Computed properties of Pt10InPb (Pmmm)

This crystal was built from Pt5Sn (Cmmm) by making a 1 + 1 superlattice of Sn and Pb (010) planes, then replacing Sn by In.

Method
Structure relaxed by r2SCAN in a DFT program. Relaxed separately: the hybrid HSE06 and PBEsol.

Computing times, on virtual CPUs of a shared Intel Xeon server
Method | k-points | One run
r2SCAN | 8×8×3 | 3.8 min on 1 CPU
PBEsol | 8×8×3 | 2.3 min on 1 CPU
r2SCAN+rVV10 | 8×8×3 | 87 s on 2 CPUs
HSE06 | 8×8×3 | 3.4 min on 8 CPUs
HISS | 8×8×3 | 2.6 min on 8 CPUs
One run is the wall time to compute the 12-atom cell from scratch, at fixed geometry with those k-points, plus any analysis of its bands, orbitals and charges, which differs between methods.

HSE06 tends to make a metal's bands too wide and its moments too large, so a GGA is often nearer to measurement. The density of states is a broadened average over interpolated bands, and can be 20% or more from the value at the Fermi level itself.

Structure
The crystal is orthorhombic (Pmmm). Its primitive cell in extended XYZ format, in Å:
12
Lattice="3.9484 0 0 0 4.0625 0 0 0 12.1237" pbc="T T T"
Pb 1.974 2.031 0
In 1.974 0 6.062
Pt 0 0 0
Pt 0 2.031 6.062
Pt 0 0 4.037
Pt 0 2.031 9.996
Pt 0 2.031 2.128
Pt 0 0 8.086
Pt 1.974 0 2.062
Pt 1.974 2.031 8.018
Pt 1.974 2.031 4.106
Pt 1.974 0 10.062

Properties
Formation energy (eV/atom): r2SCAN gives −0.155, HSE06 gives −0.236, PBEsol gives −0.118
Volume per atom (Å³): r2SCAN gives 16.21, HSE06 gives 16.07, PBEsol gives 15.93
Bulk modulus (GPa): r2SCAN gives 221, PBEsol gives 234
Density of states within 0.4 eV of E_F (states/eV per atom): r2SCAN gives 0.80, HSE06 gives 0.59, PBEsol gives 0.85
Shear modulus (GPa): r2SCAN gives 46, PBEsol gives 52
Debye temperature from elasticity (K): r2SCAN gives 205, PBEsol gives 216

It has no band gap in r2SCAN, and the states at the Fermi level are mainly Pt d. It has none in HSE06 or HISS either.

Stability
At 0 K, PBEsol finds no imaginary vibration at the zone centre.